Relaxed structures: VPt3S8

In VPt3S8, one Pt atom in 9 (site 1 of 2) was replaced by Fe, Nb or Ta. All runs used one cell of 36 atoms, in which the atoms and the lattice relaxed.

VPt3S8 (P-3m1), spin-polarized, relaxed in r2SCAN+rVV10:
{"group": "P-3m1", "cell": {"a": 3.504, "c": 20.962}, "sites": [["Pt", "1a", 0, 0, 0], ["Pt", "2c", 0, 0, 0.2514], ["S", "2d", "1/3", "2/3", 0.0598], ["S", "2d", "1/3", "2/3", 0.311], ["S", "2d", "1/3", "2/3", 0.5629], ["S", "2d", "1/3", "2/3", 0.8085], ["V", "1b", 0, 0, 0.5]]}

Fe substituting for Pt (site 1 of 2) in VPt3S8 (P-3m1), 1 in 9, spin-polarized, relaxed in r2SCAN+rVV10:
{"group": "P-31m", "cell": {"a": 6.042, "c": 20.785}, "sites": [["Fe", "1a", 0, 0, 0], ["Pt", "2c", "1/3", "2/3", 0], ["Pt", "2e", 0, 0, 0.2472], ["Pt", "4h", "1/3", "2/3", 0.2475], ["S", "6k", 0, 0.3224, 0.0585], ["S", "6k", 0, 0.3329, 0.3081], ["S", "6k", 0, 0.3334, 0.5637], ["S", "6k", 0, 0.334, 0.8132], ["V", "1b", 0, 0, 0.5], ["V", "2d", "1/3", "2/3", 0.5]]}

Fe substituting for Pt (site 1 of 2) in VPt3S8 (P-3m1), 1 in 9, spin-polarized, relaxed in rVV10:
{"group": "P-31m", "cell": {"a": 6.151, "c": 20.551}, "sites": [["Fe", "1a", 0, 0, 0], ["Pt", "2c", "1/3", "2/3", 0], ["Pt", "2e", 0, 0, 0.2451], ["Pt", "4h", "1/3", "2/3", 0.2453], ["S", "6k", 0, 0.3202, 0.0597], ["S", "6k", 0, 0.333, 0.3077], ["S", "6k", 0, 0.3334, 0.5646], ["S", "6k", 0, 0.3339, 0.8169], ["V", "1b", 0, 0, 0.5], ["V", "2d", "1/3", "2/3", 0.5]]}

Nb substituting for Pt (site 1 of 2) in VPt3S8 (P-3m1), 1 in 9, spin-polarized, relaxed in r2SCAN+rVV10:
{"group": "P-31m", "cell": {"a": 6.034, "c": 21.676}, "sites": [["Nb", "1a", 0, 0, 0], ["Pt", "2c", "1/3", "2/3", 0], ["Pt", "2e", 0, 0, 0.2553], ["Pt", "4h", "1/3", "2/3", 0.2545], ["S", "6k", 0, 0.3316, 0.8037], ["S", "6k", 0, 0.3332, 0.5614], ["S", "6k", 0, 0.3345, 0.313], ["S", "6k", 0, 0.3447, 0.0628], ["V", "1b", 0, 0, 0.5], ["V", "2d", "1/3", "2/3", 0.5]]}

Nb substituting for Pt (site 1 of 2) in VPt3S8 (P-3m1), 1 in 9, spin-polarized, relaxed in rVV10:
{"group": "P-31m", "cell": {"a": 6.149, "c": 21.266}, "sites": [["Nb", "1a", 0, 0, 0], ["Pt", "2c", "1/3", "2/3", 0], ["Pt", "2e", 0, 0, 0.2538], ["Pt", "4h", "1/3", "2/3", 0.2529], ["S", "6k", 0, 0.3313, 0.8072], ["S", "6k", 0, 0.3333, 0.5625], ["S", "6k", 0, 0.3345, 0.3134], ["S", "6k", 0, 0.3413, 0.0647], ["V", "1b", 0, 0, 0.5], ["V", "2d", "1/3", "2/3", 0.5]]}

Ta substituting for Pt (site 1 of 2) in VPt3S8 (P-3m1), 1 in 9, spin-polarized, relaxed in r2SCAN+rVV10:
{"group": "P-31m", "cell": {"a": 6.028, "c": 21.705}, "sites": [["Pt", "2c", "1/3", "2/3", 0], ["Pt", "2e", 0, 0, 0.2549], ["Pt", "4h", "1/3", "2/3", 0.2542], ["S", "6k", 0, 0.3317, 0.804], ["S", "6k", 0, 0.3333, 0.5614], ["S", "6k", 0, 0.3343, 0.3128], ["S", "6k", 0, 0.3402, 0.0628], ["Ta", "1a", 0, 0, 0], ["V", "1b", 0, 0, 0.5], ["V", "2d", "1/3", "2/3", 0.5]]}

Ta substituting for Pt (site 1 of 2) in VPt3S8 (P-3m1), 1 in 9, spin-polarized, relaxed in rVV10:
{"group": "P-31m", "cell": {"a": 6.144, "c": 21.309}, "sites": [["Pt", "2c", "1/3", "2/3", 0], ["Pt", "2e", 0, 0, 0.2538], ["Pt", "4h", "1/3", "2/3", 0.253], ["S", "6k", 0, 0.3315, 0.807], ["S", "6k", 0, 0.3333, 0.5624], ["S", "6k", 0, 0.3343, 0.3135], ["S", "6k", 0, 0.3372, 0.0648], ["Ta", "1a", 0, 0, 0], ["V", "1b", 0, 0, 0.5], ["V", "2d", "1/3", "2/3", 0.5]]}
